Relaxed structures: MoSe2

In a sheet of MoSe2, every Mo atom was replaced by V, Nb, Sn or W. Each began in the structure of MoSe2, and the atoms and the in-plane lattice relaxed within its symmetry.

A sheet of MoSe2, relaxed in PBE (VASP):
3
Lattice="3.3215 0 0 -1.6607 2.8765 0 0 0 16.3449" pbc="T T F"
Se 0 1.918 6.502
Mo 1.661 0.959 8.173
Se 0 1.918 9.843

A sheet of VSe2, spin-polarized, relaxed in PBE (VASP):
3
Lattice="3.3402 0 0 -1.6701 2.8927 0 0 0 16.2589" pbc="T T F"
Se 0 1.928 6.529
V 1.67 0.964 8.129
Se 0 1.928 9.73

A sheet of SnSe2, unstable to distortion according to a learned potential, relaxed in PBE (VASP):
3
Lattice="3.7954 0 0 -1.8977 3.2869 0 0 0 16.4046" pbc="T T F"
Se 0 2.191 6.476
Sn 1.898 1.096 8.202
Se 0 2.191 9.928

A sheet of WSe2, relaxed in PBE (VASP):
3
Lattice="3.3218 0 0 -1.6609 2.8768 0 0 0 16.3649" pbc="T T F"
Se 0 1.918 6.502
W 1.661 0.959 8.182
Se 0 1.918 9.863

A sheet of NbSe2, held on the lattice of MoSe2, relaxed in PBE (VASP):
3
Lattice="3.3215 0 0 -1.6608 2.8765 0 0 0 16.3449" pbc="T T F"
Se 0 1.918 6.439
Nb 1.661 0.959 8.173
Se 0 1.918 9.907
